Relaxed structures: CaMg5Ag2

Films of CaMg5Ag2 with (010) faces were cut to different thicknesses. Each has the bulk's composition, and bare surfaces. Indices refer to the conventional cell of the ordered crystal (Immm). The in-plane lattice was held at the bulk's, and all atoms relaxed.

CaMg5Ag2 (Immm), relaxed in r2SCAN+D3(BJ)-ATM:
{"group": "Immm", "cell": {"a": 3.771, "b": 8.698, "c": 10.981}, "sites": [["Ag", "4j", 0, 0.5, 0.2615], ["Ca", "2a", 0, 0, 0], ["Mg", "2d", 0, 0.5, 0], ["Mg", "8l", 0, 0.1991, 0.3525]]}

The (010) surface of CaMg5Ag2 (Immm), 4.3 Å film, relaxed in r2SCAN:
8
Lattice="11.001 0 0 0 3.8276 0 0 0 16.4599" pbc="T T F"
Mg 1.903 1.914 6.639
Mg 9.098 1.914 6.639
Mg 0 0 8.23
Ag 2.999 0 8.23
Ag 8.002 0 8.23
Ca 5.5 1.914 8.23
Mg 1.903 1.914 9.821
Mg 9.098 1.914 9.821

The (010) surface of CaMg5Ag2 (Immm), 4.3 Å film, relaxed in PBEsol:
8
Lattice="10.9147 0 0 0 3.8046 0 0 0 16.4599" pbc="T T F"
Mg 1.888 1.902 6.621
Mg 9.027 1.902 6.621
Mg 0 0 8.23
Ag 2.975 0 8.23
Ag 7.94 0 8.23
Ca 5.457 1.902 8.23
Mg 1.888 1.902 9.839
Mg 9.027 1.902 9.839

The (010) surface of CaMg5Ag2 (Immm), 4.3 Å film, relaxed in r2SCAN+D3(BJ)-ATM:
8
Lattice="10.9772 0 0 0 3.772 0 0 0 16.4599" pbc="T T F"
Mg 1.889 1.886 6.622
Mg 9.088 1.886 6.622
Mg 0 0 8.23
Ag 2.991 0 8.23
Ag 7.986 0 8.23
Ca 5.489 1.886 8.23
Mg 1.889 1.886 9.838
Mg 9.088 1.886 9.838

The (010) surface of CaMg5Ag2 (Immm), 8.7 Å film, relaxed in r2SCAN:
16
Lattice="11.001 0 0 0 3.8276 0 0 0 20.807" pbc="T T F"
Mg 2.024 1.914 6.592
Mg 8.976 1.914 6.592
Mg 0 0 7.977
Ag 2.947 0 8.264
Ag 8.054 0 8.264
Ca 5.5 1.914 8.282
Mg 1.613 1.914 9.917
Mg 9.388 1.914 9.917
Mg 3.888 0 10.89
Mg 7.113 0 10.89
Ca 0 0 12.525
Ag 2.554 1.914 12.543
Ag 8.447 1.914 12.543
Mg 5.5 1.914 12.83
Mg 3.476 0 14.215
Mg 7.525 0 14.215

The (010) surface of CaMg5Ag2 (Immm), 8.7 Å film, relaxed in PBEsol:
16
Lattice="10.9147 0 0 0 3.8046 0 0 0 20.807" pbc="T T F"
Mg 2.034 1.902 6.585
Mg 8.88 1.902 6.585
Mg 0 0 7.976
Ag 2.924 0 8.278
Ag 7.991 0 8.278
Ca 5.457 1.902 8.287
Mg 1.595 1.902 9.921
Mg 9.32 1.902 9.921
Mg 3.863 0 10.886
Mg 7.052 0 10.886
Ca 0 0 12.52
Ag 2.534 1.902 12.529
Ag 8.381 1.902 12.529
Mg 5.457 1.902 12.831
Mg 3.423 0 14.222
Mg 7.492 0 14.222

The (010) surface of CaMg5Ag2 (Immm), 8.7 Å film, relaxed in r2SCAN+D3(BJ)-ATM:
16
Lattice="10.9772 0 0 0 3.772 0 0 0 20.807" pbc="T T F"
Mg 2.001 1.886 6.573
Mg 8.976 1.886 6.573
Mg 0 0 7.988
Ag 2.942 0 8.263
Ag 8.035 0 8.263
Ca 5.489 1.886 8.257
Mg 1.597 1.886 9.931
Mg 9.38 1.886 9.931
Mg 3.892 0 10.876
Mg 7.086 0 10.876
Ag 2.547 1.886 12.544
Ag 8.43 1.886 12.544
Ca 0 0 12.55
Mg 5.489 1.886 12.819
Mg 3.488 0 14.234
Mg 7.49 0 14.234

The (010) surface of CaMg5Ag2 (Immm), 13.0 Å film, relaxed in r2SCAN:
24
Lattice="11.001 0 0 0 3.8276 0 0 0 25.1541" pbc="T T F"
Mg 2.013 1.914 6.528
Mg 8.988 1.914 6.528
Mg 0 0 7.96
Ag 2.932 0 8.215
Ag 8.069 0 8.215
Ca 5.5 1.914 8.299
Mg 1.601 1.914 9.907
Mg 9.4 1.914 9.907
Mg 3.843 0 10.845
Mg 7.158 0 10.845
Ca 0 0 12.577
Ag 2.599 1.914 12.577
Mg 5.5 1.914 12.577
Ag 8.402 1.914 12.577
Mg 3.843 0 14.309
Mg 7.158 0 14.309
Mg 1.601 1.914 15.247
Mg 9.4 1.914 15.247
Ag 2.932 0 16.939
Ag 8.069 0 16.939
Ca 5.5 1.914 16.855
Mg 0 0 17.194
Mg 2.013 1.914 18.627
Mg 8.988 1.914 18.627

The (010) surface of CaMg5Ag2 (Immm), 13.0 Å film, relaxed in PBEsol:
24
Lattice="10.9147 0 0 0 3.8046 0 0 0 25.1541" pbc="T T F"
Mg 2.021 1.902 6.529
Mg 8.894 1.902 6.529
Mg 0 0 7.968
Ag 2.908 0 8.24
Ag 8.006 0 8.24
Ca 5.457 1.902 8.318
Mg 1.582 1.902 9.928
Mg 9.333 1.902 9.928
Mg 3.816 0 10.85
Mg 7.099 0 10.85
Ca 0 0 12.577
Ag 2.579 1.902 12.577
Mg 5.457 1.902 12.577
Ag 8.336 1.902 12.577
Mg 3.816 0 14.304
Mg 7.099 0 14.304
Mg 1.582 1.902 15.226
Mg 9.333 1.902 15.226
Ca 5.457 1.902 16.836
Ag 2.908 0 16.914
Ag 8.006 0 16.914
Mg 0 0 17.186
Mg 2.021 1.902 18.625
Mg 8.894 1.902 18.625

The (010) surface of CaMg5Ag2 (Immm), 13.0 Å film, relaxed in r2SCAN+D3(BJ)-ATM:
24
Lattice="10.9772 0 0 0 3.772 0 0 0 25.1541" pbc="T T F"
Mg 1.99 1.886 6.507
Mg 8.987 1.886 6.507
Mg 0 0 7.969
Ag 2.927 0 8.213
Ag 8.051 0 8.213
Ca 5.489 1.886 8.275
Mg 1.588 1.886 9.918
Mg 9.389 1.886 9.918
Mg 3.844 0 10.832
Mg 7.133 0 10.832
Ca 0 0 12.577
Ag 2.595 1.886 12.577
Mg 5.489 1.886 12.577
Ag 8.382 1.886 12.577
Mg 3.844 0 14.322
Mg 7.133 0 14.322
Mg 1.588 1.886 15.236
Mg 9.389 1.886 15.236
Ag 2.927 0 16.941
Ag 8.051 0 16.941
Ca 5.489 1.886 16.879
Mg 0 0 17.185
Mg 1.99 1.886 18.647
Mg 8.987 1.886 18.647
